Relaxed structures: SnSi2Ge3

Biaxial strain was applied to SnSi2Ge3 in the (001) plane. Positive strain is tensile. The atoms and the rest of the lattice relaxed, so that the only stress is the imposed one.

SnSi2Ge3 (Imm2), -2.4% biaxial strain in the (001) plane, relaxed in PBEsol (VASP):
{"group": "Imm2", "cell": {"a": 3.945, "b": 11.824, "c": 5.833}, "sites": [["Ge", "2b", 0, 0.5, 0.2164], ["Ge", "4d", 0, 0.1782, 0.2665], ["Si", "4d", 0, 0.3305, 0.9999], ["Sn", "2a", 0, 0, 0.0008]]}

SnSi2Ge3 (Imm2), -1.2% biaxial strain in the (001) plane, relaxed in PBEsol (VASP):
{"group": "Imm2", "cell": {"a": 3.994, "b": 11.97, "c": 5.779}, "sites": [["Ge", "2b", 0, 0.5, 0.2165], ["Ge", "4d", 0, 0.1781, 0.2664], ["Si", "4d", 0, 0.3308, 0], ["Sn", "2a", 0, 0, 0.0007]]}

SnSi2Ge3 (Imm2), +1.2% biaxial strain in the (001) plane, relaxed in PBEsol (VASP):
{"group": "Imm2", "cell": {"a": 4.091, "b": 12.26, "c": 5.668}, "sites": [["Ge", "2b", 0, 0.5, 0.2166], ["Ge", "4d", 0, 0.178, 0.2663], ["Si", "4d", 0, 0.3312, 0.0001], ["Sn", "2a", 0, 0, 0.0004]]}

SnSi2Ge3 (Imm2), +2.4% biaxial strain in the (001) plane, relaxed in PBEsol (VASP):
{"group": "Imm2", "cell": {"a": 4.139, "b": 12.406, "c": 5.612}, "sites": [["Ge", "2b", 0, 0.5, 0.7834], ["Ge", "4d", 0, 0.1779, 0.7337], ["Si", "4d", 0, 0.3314, 0.9998], ["Sn", "2a", 0, 0, 0.9997]]}

SnSi2Ge3 (Imm2), +2.4% biaxial strain in the (001) plane, other dimensions held, relaxed in PBEsol (VASP):
{"group": "Imm2", "cell": {"a": 4.139, "b": 12.406, "c": 5.724}, "sites": [["Ge", "2b", 0, 0.5, 0.7829], ["Ge", "4d", 0, 0.1778, 0.7339], ["Si", "4d", 0, 0.3313, 0.9995], ["Sn", "2a", 0, 0, 0.0002]]}
